Relaxed structures: Co6AgCu7

The amount of Pt in Co6AgCu7 was varied, by putting it in place of one Co atom (site 3 of 6) in cells of 28 and 14 atoms. In each cell the atoms and the lattice relaxed.

Co6AgCu7 (Amm2), spin-polarized, relaxed in r2SCAN:
{"group": "Amm2", "cell": {"a": 4.164, "b": 2.562, "c": 30.673}, "sites": [["Ag", "2a", 0, 0, 0.8092], ["Co", "2a", 0, 0, 0.2315], ["Co", "2a", 0, 0, 0.5269], ["Co", "2a", 0, 0, 0.6662], ["Co", "2a", 0, 0, 0.961], ["Co", "2b", 0.5, 0, 0.0422], ["Co", "2b", 0.5, 0, 0.4766], ["Cu", "2a", 0, 0, 0.0961], ["Cu", "2a", 0, 0, 0.3887], ["Cu", "2b", 0.5, 0, 0.1852], ["Cu", "2b", 0.5, 0, 0.338], ["Cu", "2b", 0.5, 0, 0.6144], ["Cu", "2b", 0.5, 0, 0.7568], ["Cu", "2b", 0.5, 0, 0.9074]]}

Pt substituting for Co (site 3 of 6) in Co6AgCu7 (Amm2), 8.33% Pt, spin-polarized, relaxed in PBEsol:
28
Lattice="4.1101 2.5268 -0.0003 -4.1101 2.5268 -0.0003 0 -1.2652 15.5861" pbc="T T T"
Co 0 1.261 0.741
Co 0 3.792 0.74
Co -2.056 2.527 1.389
Co 2.056 2.527 1.389
Cu 0 -0.001 2.903
Cu 0 2.526 2.888
Cu -2.055 1.264 3.583
Cu 2.055 1.264 3.583
Co 0 1.3 5.059
Co 0 3.752 5.058
Cu -2.041 2.527 5.742
Cu 2.041 2.527 5.742
Co 0 2.526 7.129
Pt 0 -0.001 7.211
Cu -2.055 1.263 8.06
Cu 2.055 1.263 8.06
Ag 0 1.268 9.673
Ag 0 3.782 9.673
Cu -2.059 2.526 10.638
Cu 2.059 2.526 10.638
Cu 0 -0.002 12.112
Cu 0 2.525 12.1
Cu -2.055 1.262 12.799
Cu 2.055 1.262 12.799
Co 0 1.264 14.302
Co 0 3.785 14.299
Co -2.055 2.526 14.944
Co 2.055 2.526 14.944

Pt substituting for Co (site 3 of 6) in Co6AgCu7 (Amm2), 8.33% Pt, spin-polarized, relaxed in r2SCAN:
28
Lattice="4.1633 2.5819 0.0031 -4.1633 2.5819 0.0031 0 -1.2722 15.5102" pbc="T T T"
Co 0 1.288 0.821
Co 0 3.88 0.824
Co -2.08 2.582 1.273
Co 2.08 2.582 1.273
Cu 0 0 2.937
Cu 0 2.583 2.925
Cu -2.081 1.289 3.5
Cu 2.081 1.289 3.5
Co 0 1.33 5.06
Co 0 3.839 5.064
Cu -2.071 2.578 5.699
Cu 2.071 2.578 5.699
Co 0 2.587 7.132
Pt 0 0.005 7.212
Cu -2.085 1.287 8.034
Cu 2.085 1.287 8.034
Ag 0 1.322 9.677
Ag 0 3.891 9.692
Cu -2.085 2.603 10.551
Cu 2.085 2.603 10.551
Cu 0 0.025 12.123
Cu 0 2.604 12.108
Cu -2.082 1.312 12.666
Cu 2.082 1.312 12.666
Co 0 1.318 14.328
Co 0 3.891 14.324
Co -2.082 2.601 14.779
Co 2.082 2.601 14.779

Pt substituting for Co (site 3 of 6) in Co6AgCu7 (Amm2), 16.7% Pt, spin-polarized, relaxed in PBEsol:
14
Lattice="0 -2.5615 0 4.1111 0 0 0 1.2807 15.6223" pbc="T T T"
Co 0 -1.281 0.736
Co 2.056 0 1.361
Cu 0 0 2.877
Cu 2.056 -1.281 3.542
Co 0 -1.281 5.011
Cu 2.056 0 5.689
Pt 0 0 7.213
Cu 2.056 -1.281 8.154
Ag 0 -1.281 9.76
Cu 2.056 0 10.693
Cu 0 0 12.171
Cu 2.056 -1.281 12.837
Co 0 -1.281 14.346
Co 2.056 0 14.968

Pt substituting for Co (site 3 of 6) in Co6AgCu7 (Amm2), 16.7% Pt, spin-polarized, relaxed in r2SCAN:
14
Lattice="0 -2.6477 0 4.159 0 0 0 1.3239 15.3966" pbc="T T T"
Co 0 -1.324 0.843
Co 2.08 0 1.196
Cu 0 0 2.919
Cu 2.08 -1.324 3.392
Co 0 -1.324 5.005
Cu 2.08 0 5.567
Pt 0 0 7.169
Cu 2.08 -1.324 8.018
Ag 0 -1.324 9.695
Cu 2.08 0 10.466
Cu 0 0 12.089
Cu 2.08 -1.324 12.541
Co 0 -1.324 14.26
Co 2.08 0 14.616
